Relaxed structures: PbZn3Se2Te2

In PbZn3Se2Te2, every Pb atom was replaced by Mg or Sn. Each began in the structure of PbZn3Se2Te2, and the atoms and the lattice relaxed within its symmetry.

PbZn3Se2Te2 (Amm2), relaxed in vdW-DF3-opt1 (Quantum ESPRESSO):
{"group": "Amm2", "cell": {"a": 4.188, "b": 9.619, "c": 10.993}, "sites": [["Pb", "2a", 0, 0, 0.0772], ["Se", "4d", 0, 0.2003, 0.6204], ["Te", "2b", 0.5, 0, 0.337], ["Te", "2b", 0.5, 0, 0.8833], ["Zn", "2a", 0, 0, 0.4844], ["Zn", "4e", 0.5, 0.2217, 0.7387]]}

PbZn3Se2Te2 (Amm2), relaxed in LAK (VASP):
{"group": "Amm2", "cell": {"a": 4.276, "b": 9.741, "c": 11.516}, "sites": [["Pb", "2a", 0, 0, 0.0658], ["Se", "4d", 0, 0.2, 0.6241], ["Te", "2b", 0.5, 0, 0.344], ["Te", "2b", 0.5, 0, 0.8789], ["Zn", "2a", 0, 0, 0.4877], ["Zn", "4e", 0.5, 0.2222, 0.7377]]}

MgZn3Se2Te2 (Amm2), relaxed in PBEsol (our DFT code):
{"group": "Amm2", "cell": {"a": 4.179, "b": 8.452, "c": 11.837}, "sites": [["Mg", "2a", 0, 0, 0.0162], ["Se", "4d", 0, 0.2388, 0.6274], ["Te", "2b", 0.5, 0, 0.3711], ["Te", "2b", 0.5, 0, 0.8696], ["Zn", "2a", 0, 0, 0.5059], ["Zn", "4e", 0.5, 0.2471, 0.7412]]}

MgZn3Se2Te2 (Amm2), relaxed in vdW-DF3-opt1 (Quantum ESPRESSO):
{"group": "Amm2", "cell": {"a": 4.197, "b": 8.477, "c": 11.868}, "sites": [["Mg", "2a", 0, 0, 0.0157], ["Se", "4d", 0, 0.2399, 0.6271], ["Te", "2b", 0.5, 0, 0.3715], ["Te", "2b", 0.5, 0, 0.8702], ["Zn", "2a", 0, 0, 0.5064], ["Zn", "4e", 0.5, 0.2472, 0.7411]]}

MgZn3Se2Te2 (Amm2), relaxed in LDA (CP2K):
{"group": "Amm2", "cell": {"a": 4.156, "b": 8.392, "c": 11.754}, "sites": [["Mg", "2a", 0, 0, 0.0155], ["Se", "4d", 0, 0.2384, 0.628], ["Te", "2b", 0.5, 0, 0.3717], ["Te", "2b", 0.5, 0, 0.8688], ["Zn", "2a", 0, 0, 0.5061], ["Zn", "4e", 0.5, 0.2482, 0.741]]}

SnZn3Se2Te2 (Amm2), relaxed in PBEsol (our DFT code):
{"group": "Amm2", "cell": {"a": 4.157, "b": 9.524, "c": 10.771}, "sites": [["Se", "4d", 0, 0.2034, 0.6184], ["Sn", "2a", 0, 0, 0.0796], ["Te", "2b", 0.5, 0, 0.3343], ["Te", "2b", 0.5, 0, 0.8877], ["Zn", "2a", 0, 0, 0.4831], ["Zn", "4e", 0.5, 0.2235, 0.7392]]}

SnZn3Se2Te2 (Amm2), relaxed in vdW-DF3-opt1 (Quantum ESPRESSO):
{"group": "Amm2", "cell": {"a": 4.172, "b": 9.576, "c": 10.813}, "sites": [["Se", "4d", 0, 0.2037, 0.618], ["Sn", "2a", 0, 0, 0.0792], ["Te", "2b", 0.5, 0, 0.335], ["Te", "2b", 0.5, 0, 0.8876], ["Zn", "2a", 0, 0, 0.4837], ["Zn", "4e", 0.5, 0.2236, 0.7393]]}

SnZn3Se2Te2 (Amm2), relaxed in LAK (VASP):
{"group": "Amm2", "cell": {"a": 4.238, "b": 9.69, "c": 11.441}, "sites": [["Se", "4d", 0, 0.2033, 0.6225], ["Sn", "2a", 0, 0, 0.0634], ["Te", "2b", 0.5, 0, 0.3447], ["Te", "2b", 0.5, 0, 0.8808], ["Zn", "2a", 0, 0, 0.4895], ["Zn", "4e", 0.5, 0.2271, 0.7383]]}

SnZn3Se2Te2 (Amm2), relaxed in LDA (CP2K):
{"group": "Amm2", "cell": {"a": 4.124, "b": 9.439, "c": 10.712}, "sites": [["Se", "4d", 0, 0.2038, 0.6188], ["Sn", "2a", 0, 0, 0.0769], ["Te", "2b", 0.5, 0, 0.3356], ["Te", "2b", 0.5, 0, 0.8867], ["Zn", "2a", 0, 0, 0.4839], ["Zn", "4e", 0.5, 0.2256, 0.7396]]}
